Relaxed structures: YNbO4

Films of YNbO4 with (001) faces were cut to different thicknesses. Each has the bulk's composition, and bare surfaces. Indices refer to the conventional cell of the ordered crystal (P21). The in-plane lattice was held at the bulk's, and all atoms relaxed.

The (001) surface of YNbO4 (P21), 5.3 Å film, relaxed in PBEsol (Quantum ESPRESSO):
12
Lattice="5.1625 0 0 0 5.1793 0 0 0 17.8807" pbc="T T F"
O 4.902 4.673 6.798
Y 1.76 0.045 6.856
O 3.244 1.261 7.784
O 2.766 3.721 7.821
O 0.903 0.924 8.63
Nb 4.367 4.914 8.646
Nb 2.283 2.324 9.235
O 0.585 3.513 9.251
O 3.884 1.131 10.059
O 3.407 3.851 10.096
Y 4.891 2.635 11.025
O 1.748 2.084 11.083

The (001) surface of YNbO4 (P21), 10.6 Å film, relaxed in PBEsol (Quantum ESPRESSO):
24
Lattice="5.1625 0 0 0 5.1793 0 0 0 23.1621" pbc="T T F"
Y 1.769 0.097 6.844
O 4.914 4.673 6.808
O 3.235 1.344 7.733
O 2.767 3.8 7.871
O 0.871 0.998 8.579
Nb 4.411 4.854 8.67
Nb 2.275 2.31 9.172
O 0.546 3.578 9.273
O 3.79 1.078 10.042
O 3.327 3.783 10.184
O 1.681 1.926 11.006
Y 4.843 2.633 11.383
Y 2.551 0.043 11.779
O 0.55 4.516 12.156
O 4.067 1.194 12.978
O 3.604 3.668 13.12
O 1.686 0.989 13.889
Nb 5.119 4.899 13.99
Nb 2.983 2.265 14.493
O 1.36 3.588 14.583
O 4.626 1.211 15.291
O 4.159 3.933 15.429
Y 0.462 2.687 16.318
O 2.48 2.083 16.354

The (001) surface of YNbO4 (P21), 15.8 Å film, relaxed in PBEsol (Quantum ESPRESSO):
36
Lattice="5.1625 0 0 0 5.1793 0 0 0 28.4434" pbc="T T F"
Y 1.769 0.117 6.839
O 4.913 4.693 6.802
O 3.234 1.365 7.727
O 2.767 3.82 7.867
O 0.871 1.015 8.577
Nb 4.411 4.872 8.665
Nb 2.275 2.329 9.167
O 0.544 3.594 9.266
O 3.787 1.094 10.036
O 3.326 3.798 10.182
O 1.681 1.944 11.003
Y 4.842 2.644 11.378
Y 2.55 0.064 11.777
O 0.54 4.529 12.151
O 4.06 1.227 12.976
O 3.601 3.696 13.126
O 1.656 0.976 13.861
Nb 5.16 4.838 14.014
Nb 2.977 2.248 14.43
O 1.319 3.566 14.582
O 4.537 1.106 15.318
O 4.078 3.816 15.467
O 2.435 1.939 16.292
Y 0.426 2.653 16.666
Y 3.296 0.055 17.066
O 1.295 4.533 17.441
O 4.812 1.209 18.262
O 4.351 3.684 18.407
O 2.431 1.005 19.177
Nb 0.7 4.918 19.277
Nb 3.727 2.282 19.779
O 2.104 3.605 19.867
O 0.208 1.231 20.576
O 4.904 3.954 20.717
O 3.225 2.103 21.641
Y 1.207 2.706 21.604
